Relaxed structures: BiSbTe3

In a sheet of BiSbTe3, one Sb atom in 4 was replaced by Sn or Pb. All runs used one cell of 20 atoms, in which the atoms and the in-plane lattice relaxed.

Sn substituting for Sb in a sheet of BiSbTe3, 1 in 4, spin-polarized, relaxed in PBEsol (VASP):
20
Lattice="0 -8.5793 0 7.4344 4.2896 0 0 0 20.5077" pbc="T T F"
Te 2.566 -4.29 6.509
Te 2.561 0 6.533
Te 6.11 -2.148 6.591
Te 6.11 2.148 6.591
Bi 1.244 -6.44 8.208
Bi 1.244 -2.139 8.208
Sb 4.956 -4.29 8.264
Sn 4.943 0 8.326
Te 3.717 -6.426 10.251
Te 0.003 -4.29 10.252
Te 3.717 -2.153 10.251
Te 0.004 0 10.255
Sb 2.493 0 12.197
Sb 2.48 -4.29 12.261
Bi 6.186 -2.145 12.27
Bi 6.186 2.145 12.27
Te 1.318 -6.463 13.932
Te 1.318 -2.116 13.932
Te 4.886 -4.29 13.991
Te 4.866 0 13.986

Pb substituting for Sb in a sheet of BiSbTe3, 1 in 4, relaxed in PBEsol (VASP):
20
Lattice="0 -8.592 0 7.4386 4.296 0 0 0 20.5077" pbc="T T F"
Te 2.567 -4.296 6.517
Te 6.16 -2.245 6.529
Te 2.458 0 6.468
Te 6.16 2.245 6.529
Bi 1.238 -6.463 8.198
Sb 4.974 -4.296 8.241
Bi 1.238 -2.129 8.198
Pb 4.947 0 8.276
Te 3.693 -6.395 10.305
Te 0.056 -4.296 10.305
Te 3.693 -2.197 10.305
Te 0.003 0 10.258
Sb 2.495 0 12.201
Sb 2.482 -4.296 12.29
Bi 6.191 -2.149 12.278
Bi 6.191 2.149 12.278
Te 1.317 -6.488 13.953
Te 4.908 -4.296 14.012
Te 1.317 -2.104 13.953
Te 4.861 0 13.982
